Computed properties of Ag2FeSnSeS3 (Pmn21)

This crystal was modelled from Ag2FeSnSe4 (Pmn21) by replacing 75% of the Se by S in an ordered pattern.

We optimised the atoms and lattice with plane-wave PBEsol in VASP, keeping the symmetry. For comparison we relaxed it with the machine-learned potential PET-OMat-S.

Computing times, on virtual CPUs of a shared Intel Xeon server
Method | k-points | One run
PBEsol (VASP) | 4×4×5 | 3.4 min on 16 CPUs
r2SCAN (VASP) | 4×4×5 | 11 min on 8 CPUs
TM (VASP) | 4×4×5 | 54 min on 8 CPUs
HSE06 (VASP) | 2×3×3 | 18 min on 16 CPUs
PET-OMat-S | n/a | under 1 s on 1 CPU
One run is the wall time to compute the 16-atom cell from scratch, at fixed geometry with those k-points, plus any analysis of its bands, orbitals and charges, which differs between methods.

The formation energy's elemental references include the S8 molecule. Bulk Ag2FeSnSeS3 was computed with parallel spins. At its relaxed geometry under PBEsol, one antiparallel start ends about 25 meV per magnetic atom lower, so the moment, gap and stability given are not the ground state's.

The crystal is orthorhombic (Pmn21). Its primitive cell in POSCAR format:
Ag2FeSnSeS3
1.0
7.7815 0 0
0 7.0024 0
0 0 6.6629
Fe Se S Ag Sn
2 2 6 4 2
Direct
0 0.6706 0.5304
0.5 0.3294 0.0304
0 0.6689 0.1725
0.5 0.3311 0.6725
0 0.368 0.637
0.5 0.632 0.137
0.2358 0.8354 0.623
0.2642 0.1646 0.123
0.7642 0.8354 0.623
0.7358 0.1646 0.123
0.2642 0.8295 0.9923
0.2358 0.1705 0.4923
0.7358 0.8295 0.9923
0.7642 0.1705 0.4923
0 0.3349 0.0086
0.5 0.6651 0.5085

Property | Method and value
Formation energy (eV/atom) | PBEsol gives −0.221, PET-OMat-S gives −0.242
Spin moment per atom (μB) | PBEsol gives 0.50
Volume per atom (Å³) | PBEsol gives 22.69, PET-OMat-S gives 23.97

It has no band gap in PBEsol, and the states at the Fermi level are mainly Fe d. PBEsol+DMFT in the program w2dynamics has no result, as it moved more charge than its fixed density allows.

At 0 K, PET-OMat-S finds no imaginary vibration in a supercell of 32 atoms. Its PBEsol energy of mixing from Ag2FeSnSe4 and Ag2FeSnS4 in the Pmn21 structure is +3 meV/atom.